Relaxed structures: IrCo

Films of IrCo with (10-10) faces were cut to different thicknesses. Each has the bulk's composition, and bare surfaces. The in-plane lattice was held at the bulk's, and all atoms relaxed.

IrCo (P63/mmc), spin-polarized, not the ground state, relaxed in PBE (VASP):
{"group": "P6_3/mmc", "cell": {"a": 2.668, "c": 8.39}, "sites": [["Co", "2c", "1/3", "2/3", 0.25], ["Ir", "2a", 0, 0, 0]]}

The (10-10) surface of IrCo (P63/mmc), 4.6 Å film, spin-polarized, not the ground state, relaxed in PBE (VASP):
8
Lattice="2.6676 0 0 0 8.3895 0 0 0 16.8504" pbc="T T F"
Co 0 2.097 6.745
Ir 1.334 0.037 7.31
Ir 1.334 4.158 7.31
Co 0 6.292 7.967
Co 1.334 2.097 8.883
Ir 0 4.232 9.54
Ir 0 8.353 9.54
Co 1.334 6.292 10.105

The (10-10) surface of IrCo (P63/mmc), 6.9 Å film, spin-polarized, not the ground state, relaxed in PBE (VASP):
12
Lattice="2.6676 0 0 0 8.3895 0 0 0 19.1606" pbc="T T F"
Co 0 2.097 6.721
Ir 1.334 0.004 7.319
Ir 1.334 4.191 7.319
Co 0 6.292 7.991
Co 1.334 2.097 8.833
Ir 0 0 9.58
Ir 0 4.195 9.58
Co 1.334 6.292 10.328
Co 0 2.097 11.17
Ir 1.334 4.199 11.842
Ir 1.334 8.386 11.842
Co 0 6.292 12.439

The (10-10) surface of IrCo (P63/mmc), 9.2 Å film, spin-polarized, not the ground state, relaxed in PBE (VASP):
16
Lattice="2.6676 0 0 0 8.3895 0 0 0 21.4708" pbc="T T F"
Co 0 2.097 6.707
Ir 1.334 0.005 7.307
Ir 1.334 4.189 7.307
Co 0 6.292 8.021
Co 1.334 2.097 8.811
Ir 0 0.002 9.595
Ir 0 4.193 9.595
Co 1.334 6.292 10.317
Co 0 2.097 11.154
Ir 1.334 4.197 11.876
Ir 1.334 8.388 11.876
Co 0 6.292 12.66
Co 1.334 2.097 13.45
Ir 0 4.2 14.163
Ir 0 8.384 14.163
Co 1.334 6.292 14.763
